Crystal record: Eu2Nd3Hg3 (P63/mcm)

The starting structure is that of Nd5Sb3 (P63/mcm), with the Nd on one of its sites replaced by Eu, and Sb replaced by Hg.

VASP relaxed the atoms and the lattice in PBE+U, with PBE PAW potentials (Nd_3, Eu, Hg), a 520 eV cutoff, Gaussian smearing of 0.1 eV, U = 6 eV on Eu f and 3×3×4 k-points along the computed cell's own vectors. The spins are collinear and spin–orbit coupling is left out, so no moment has an orbital part. An atom's moment is the part within a sphere round it, so the atoms' moments needn't add up to the cell's. In a test, a search of spin orders like the one below ended with antiparallel spins for three in four known antiferromagnets, and with parallel ones for seven in eight ferromagnets.

Computing times, on virtual CPUs of a shared Intel Xeon server
Method | k-points | Work | Runs | Total CPU time
PBE+U (VASP) | 3×3×4 | 1 cell of 16 atoms, relaxed | 7 | 22 h
A total includes any relaxation, mostly from another method's geometry, and further runs for band edges, spin states, other properties or references, whose cells and meshes can differ.

The 4f electrons of Nd are frozen in the core, as in Nd³⁺, so no computed moment includes theirs. By Hund's rules the free ion has 3.27 μB, from spin and orbit together, and a crystal's field can lower that. The PBE+U formation energy is against the pure elements, each relaxed by the same method, and has no fitted corrections. In a test on known compounds, such values lay typically 0.05 eV per atom from measured enthalpies, and over 0.18 in one case of ten. It doesn't show whether the crystal is stable against other compounds.

The crystal is hexagonal (P63/mcm). Its 16-atom cell in fractional coordinates:
a, b, c = 9.225, 9.225, 6.983 Å; α, β, γ = 90°, 90°, 120°
Nd 0.7685 0.7685 0.25
Nd 0.2315 0 0.25
Nd 0 0.2315 0.25
Nd 0.2315 0.2315 0.75
Nd 0.7685 0 0.75
Nd 0 0.7685 0.75
Eu 0.6667 0.3333 0.5
Eu 0.3333 0.6667 0.5
Eu 0.3333 0.6667 0
Eu 0.6667 0.3333 0
Hg 0.3988 0.3988 0.25
Hg 0.6012 0 0.25
Hg 0 0.6012 0.25
Hg 0.6012 0.6012 0.75
Hg 0.3988 0 0.75
Hg 0 0.3988 0.75

Spin moments in μB, without the 4f electrons of Nd, in the same order of atoms:
PBE+U: 0.09 0.09 0.09 0.09 0.09 0.09 6.84 6.84 6.84 6.84 0.06 0.06 0.06 0.06 0.06 0.06

Property | Method and value
Net spin moment of the 16-atom cell, without the 4f electrons of Nd | PBE+U gives 31.97 μB
Formation energy | PBE+U gives −0.291 eV/atom
Volume | PBE+U gives 32.16 Å³ per atom

In PBE+U the state given has parallel spins, and no gap or one of under 0.1 eV. Its spins started with sizes of 7 μB on Eu. The crystal was first relaxed from a start with parallel spins, and two other patterns of signs were then tried at that geometry. The first state is the one given. The nearest other had antiparallel spins that cancel, and lay 33 meV per atom of Eu above it. An order that wasn't tried may lie lower. The relaxation kept the symmetry of the atoms and their starting spins. Any distortions of under 0.02 Å were then averaged out.